Relaxed structures: ScSb

Films of ScSb with (001) faces were cut to different thicknesses. Each has the bulk's composition, and bare surfaces. The in-plane lattice was held at the bulk's, and all atoms relaxed.

The (001) surface of ScSb (Fm-3m), 17.6 Å film, relaxed in PBE (GPAW):
12
Lattice="4.1567 0 0 0 4.1567 0 0 0 27.6962" pbc="T T F"
Sb 2.078 2.078 6.354
Sc 0 0 6.645
Sc 2.078 2.078 9.378
Sb 0 0 9.489
Sb 2.078 2.078 12.338
Sc 0 0 12.424
Sc 2.078 2.078 15.272
Sb 0 0 15.358
Sb 2.078 2.078 18.207
Sc 0 0 18.318
Sc 2.078 2.078 21.052
Sb 0 0 21.342
